Relaxed structures: VAsCl

Biaxial strain was applied to VAsCl in the (100) plane. Positive strain is tensile. Indices refer to the conventional cell of the ordered crystal (Amm2). On the hexagonal axes of the simpler crystal in which As and Cl aren't told apart, (100) is of the type {0001}. The atoms and the rest of the lattice relaxed, so that the only stress is the imposed one.

VAsCl (Amm2), -1.5% biaxial strain in the (100) plane, spin-polarized, relaxed in PBE+D3(BJ) (GPAW):
{"group": "Pmm2", "cell": {"a": 3.072, "b": 13.345, "c": 5.058}, "sites": [["As", "2g", 0, 0.3573, 0.0078], ["As", "2h", 0.5, 0.3576, 0.5052], ["Cl", "2g", 0, 0.1282, 0.6593], ["Cl", "2h", 0.5, 0.1161, 0.1654], ["V", "1a", 0, 0, 0.9702], ["V", "1b", 0, 0.5, 0.6614], ["V", "1c", 0.5, 0, 0.5323], ["V", "1d", 0.5, 0.5, 0.1608]]}

VAsCl (Amm2), -3% biaxial strain in the (100) plane, spin-polarized, relaxed in PBE+D3(BJ) (GPAW):
{"group": "Pmm2", "cell": {"a": 3.025, "b": 13.428, "c": 4.981}, "sites": [["As", "2g", 0, 0.3569, 0.0079], ["As", "2h", 0.5, 0.3572, 0.5052], ["Cl", "2g", 0, 0.1291, 0.6591], ["Cl", "2h", 0.5, 0.1156, 0.1648], ["V", "1a", 0, 0, 0.9682], ["V", "1b", 0, 0.5, 0.6626], ["V", "1c", 0.5, 0, 0.5332], ["V", "1d", 0.5, 0.5, 0.162]]}

VAsCl (Amm2), -4.5% biaxial strain in the (100) plane, spin-polarized, relaxed in PBE+D3(BJ) (GPAW):
{"group": "Pmm2", "cell": {"a": 2.978, "b": 13.505, "c": 4.904}, "sites": [["As", "2g", 0, 0.356, 0.0068], ["As", "2h", 0.5, 0.3563, 0.5045], ["Cl", "2g", 0, 0.1293, 0.6599], ["Cl", "2h", 0.5, 0.1162, 0.1648], ["V", "1a", 0, 0, 0.9705], ["V", "1b", 0, 0.5, 0.6634], ["V", "1c", 0.5, 0, 0.5315], ["V", "1d", 0.5, 0.5, 0.1628]]}
